Relaxed structures: MgZn2

One point defect at a time was put into MgZn2: Zn vacancy; Mg vacancy. The perfect cell has 24 atoms. Its lattice was held, and the atoms relaxed.

A neutral Zn vacancy in MgZn2 (Fd-3m), 24-atom cell, relaxed in PBEsol (GPAW):
{"group": "R-3m", "cell": {"a": 10.252, "c": 12.557}, "sites": [["Mg", "6c", 0, 0, 0.374], ["Mg", "18h", 0.0001, 0.5001, 0.6237], ["Zn", "9e", 0, 0.5, 0], ["Zn", "18g", 0, 0.2531, 0.5], ["Zn", "18h", 0.0817, 0.1633, 0.1611]]}

A neutral Mg vacancy in MgZn2 (Fd-3m), 24-atom cell, relaxed in PBEsol (GPAW):
{"group": "P-43m", "cell": {"a": 7.25}, "sites": [["Mg", "3c", 0, 0.5, 0.5], ["Mg", "4e", 0.238, 0.238, 0.762], ["Zn", "4e", 0.3752, 0.3752, 0.3752], ["Zn", "12i", 0.126, 0.126, 0.3764]]}
